Relaxed structures: CsRb3Sr2Ca2As4

Hydrostatic pressure was applied to CsRb3Sr2Ca2As4. The atoms and the lattice relaxed at each pressure.

CsRb3Sr2Ca2As4 (Fmm2), relaxed in optB88-vdW (CP2K):
{"group": "Fmm2", "cell": {"a": 10.615, "b": 10.616, "c": 16.218}, "sites": [["As", "4a", 0, 0, 0.159], ["As", "4a", 0, 0, 0.6533], ["As", "8b", 0.25, 0.25, 0.3444], ["Ca", "8c", 0, 0.2497, 0.2499], ["Cs", "4a", 0, 0, 0.9391], ["Rb", "4a", 0, 0, 0.4365], ["Rb", "8b", 0.25, 0.25, 0.0617], ["Sr", "8d", 0.2488, 0, 0.7501]]}

CsRb3Sr2Ca2As4 (Fmm2), at 0.5 GPa, relaxed in r2SCAN (our DFT code):
{"group": "Fmm2", "cell": {"a": 10.535, "b": 10.539, "c": 16.004}, "sites": [["As", "4a", 0, 0, 0.1586], ["As", "4a", 0, 0, 0.6533], ["As", "8b", 0.25, 0.25, 0.3445], ["Ca", "8c", 0, 0.2498, 0.2499], ["Cs", "4a", 0, 0, 0.939], ["Rb", "4a", 0, 0, 0.4367], ["Rb", "8b", 0.25, 0.25, 0.0616], ["Sr", "8d", 0.2488, 0, 0.7501]]}

CsRb3Sr2Ca2As4 (Fmm2), at 0.5 GPa, relaxed in PBEsol (our DFT code):
{"group": "Fmm2", "cell": {"a": 10.422, "b": 10.427, "c": 15.793}, "sites": [["As", "4a", 0, 0, 0.1571], ["As", "4a", 0, 0, 0.6526], ["As", "8b", 0.25, 0.25, 0.3456], ["Ca", "8c", 0, 0.2499, 0.2499], ["Cs", "4a", 0, 0, 0.9382], ["Rb", "4a", 0, 0, 0.4368], ["Rb", "8b", 0.25, 0.25, 0.062], ["Sr", "8d", 0.2489, 0, 0.7502]]}

CsRb3Sr2Ca2As4 (Fmm2), at 0.5 GPa, relaxed in optB88-vdW (CP2K):
{"group": "Fmm2", "cell": {"a": 10.531, "b": 10.533, "c": 16.107}, "sites": [["As", "4a", 0, 0, 0.1579], ["As", "4a", 0, 0, 0.652], ["As", "8b", 0.25, 0.25, 0.3456], ["Ca", "8c", 0, 0.2497, 0.2499], ["Cs", "4a", 0, 0, 0.9389], ["Rb", "4a", 0, 0, 0.4362], ["Rb", "8b", 0.25, 0.25, 0.062], ["Sr", "8d", 0.2487, 0, 0.7501]]}

CsRb3Sr2Ca2As4 (Fmm2), at 1 GPa, relaxed in r2SCAN (our DFT code):
{"group": "Fmm2", "cell": {"a": 10.458, "b": 10.463, "c": 15.904}, "sites": [["As", "4a", 0, 0, 0.1577], ["As", "4a", 0, 0, 0.6521], ["As", "8b", 0.25, 0.25, 0.3456], ["Ca", "8c", 0, 0.2499, 0.2499], ["Cs", "4a", 0, 0, 0.9388], ["Rb", "4a", 0, 0, 0.4364], ["Rb", "8b", 0.25, 0.25, 0.0619], ["Sr", "8d", 0.2487, 0, 0.7501]]}

CsRb3Sr2Ca2As4 (Fmm2), at 1 GPa, relaxed in PBEsol (our DFT code):
{"group": "Fmm2", "cell": {"a": 10.342, "b": 10.348, "c": 15.7}, "sites": [["As", "4a", 0, 0, 0.1561], ["As", "4a", 0, 0, 0.6514], ["As", "8b", 0.25, 0.25, 0.3467], ["Ca", "8c", 0, 0.25, 0.2499], ["Cs", "4a", 0, 0, 0.938], ["Rb", "4a", 0, 0, 0.4364], ["Rb", "8b", 0.25, 0.25, 0.0623], ["Sr", "8d", 0.2488, 0, 0.7502]]}

CsRb3Sr2Ca2As4 (Fmm2), at 1 GPa, relaxed in optB88-vdW (CP2K):
{"group": "Fmm2", "cell": {"a": 10.453, "b": 10.455, "c": 16.009}, "sites": [["As", "4a", 0, 0, 0.157], ["As", "4a", 0, 0, 0.6509], ["As", "8b", 0.25, 0.25, 0.3466], ["Ca", "8c", 0, 0.2498, 0.2499], ["Cs", "4a", 0, 0, 0.9388], ["Rb", "4a", 0, 0, 0.4358], ["Rb", "8b", 0.25, 0.25, 0.0622], ["Sr", "8d", 0.2486, 0, 0.7501]]}

CsRb3Sr2Ca2As4 (Fmm2), at 1.5 GPa, relaxed in r2SCAN (our DFT code):
{"group": "Fmm2", "cell": {"a": 10.387, "b": 10.393, "c": 15.813}, "sites": [["As", "4a", 0, 0, 0.1568], ["As", "4a", 0, 0, 0.6511], ["As", "8b", 0.25, 0.25, 0.3465], ["Ca", "8c", 0, 0.2499, 0.2499], ["Cs", "4a", 0, 0, 0.9386], ["Rb", "4a", 0, 0, 0.436], ["Rb", "8b", 0.25, 0.25, 0.0622], ["Sr", "8d", 0.2486, 0, 0.7502]]}

CsRb3Sr2Ca2As4 (Fmm2), at 1.5 GPa, relaxed in PBEsol (our DFT code):
{"group": "Fmm2", "cell": {"a": 10.269, "b": 10.275, "c": 15.616}, "sites": [["As", "4a", 0, 0, 0.1551], ["As", "4a", 0, 0, 0.6502], ["As", "8b", 0.25, 0.25, 0.3478], ["Ca", "8c", 0, 0.2499, 0.7499], ["Cs", "4a", 0, 0, 0.9378], ["Rb", "4a", 0, 0, 0.436], ["Rb", "8b", 0.25, 0.25, 0.0626], ["Sr", "8d", 0.2487, 0, 0.7502]]}

CsRb3Sr2Ca2As4 (Fmm2), at 1.5 GPa, relaxed in optB88-vdW (CP2K):
{"group": "Fmm2", "cell": {"a": 10.381, "b": 10.384, "c": 15.921}, "sites": [["As", "4a", 0, 0, 0.1562], ["As", "4a", 0, 0, 0.6498], ["As", "8b", 0.25, 0.25, 0.3475], ["Ca", "8c", 0, 0.2499, 0.2499], ["Cs", "4a", 0, 0, 0.9386], ["Rb", "4a", 0, 0, 0.4354], ["Rb", "8b", 0.25, 0.25, 0.0625], ["Sr", "8d", 0.2485, 0, 0.7501]]}
